Computed properties of Zn2SiGeAs4 (Pc)

This crystal was derived from ZnGeN2 (Pna21) by replacing 50% of the Ge by Si in an ordered pattern, then replacing N by As.

Method
The geometry is from r2SCAN (VASP, 520 eV cutoff) under symmetry constraints. Single-point runs followed with the hybrid B3LYP (VASP). Values from PBEsol (VASP) follow a separate relaxation.

Computing times, on virtual CPUs of a shared server
Method | k-points | One run
r2SCAN (VASP) | 4×3×4 | 4 min on 8 CPUs
PBEsol (VASP) | 4×3×4 | 3.8 min on 2 CPUs
MS2 (VASP) | 4×3×4 | 9.7 min on 4 CPUs
B3LYP (VASP) | 2×2×2 | 5.5 min on 8 CPUs
One run is the wall time to compute the 16-atom cell from scratch, at fixed geometry with those k-points, plus any analysis of its bands, orbitals and charges, which differs between methods.

The B3LYP k-mesh misses a band edge, which was reached by a step of 0.26 eV along the r2SCAN bands.

Structure
The crystal is monoclinic (Pc). Its primitive cell in extended XYZ format, in Å:
16
Lattice="-6.8073 0 0 0 0.0119 -7.9442 0 -6.5175 -0.005" pbc="T T T"
As -3.973 -2.461 -6.921
As -2.747 -5.723 -0.986
As -6.238 -5.726 -2.951
As -0.656 -2.458 -4.956
As -3.912 -2.453 -3.019
As -0.507 -2.371 -0.997
As -6.299 -5.706 -6.994
As -2.897 -5.624 -4.972
Zn -3.994 -0.005 -6.96
Zn -6.217 -3.27 -2.991
Zn -2.778 -3.265 -0.996
Zn -0.625 0 -4.965
Si -0.52 -6.513 -1.008
Si -2.884 -3.248 -4.978
Ge -6.284 -3.25 -6.937
Ge -3.927 0.002 -2.962

Properties
Band gap (eV): r2SCAN gives 0.93, B3LYP gives 1.81, PBEsol gives 0.56
Formation energy (eV/atom): r2SCAN gives −0.246, PBEsol gives −0.135
Volume per atom (Å³): r2SCAN gives 22.03, PBEsol gives 21.90
Harmonic-mean electron mass (m_e): r2SCAN gives 0.277, PBEsol gives 0.251

In r2SCAN the gap is indirect; the valence edge is mainly As p.

Stability
At 0 K, the machine-learned potential MACE-MPA-0 finds no imaginary vibration in a supercell of 64 atoms.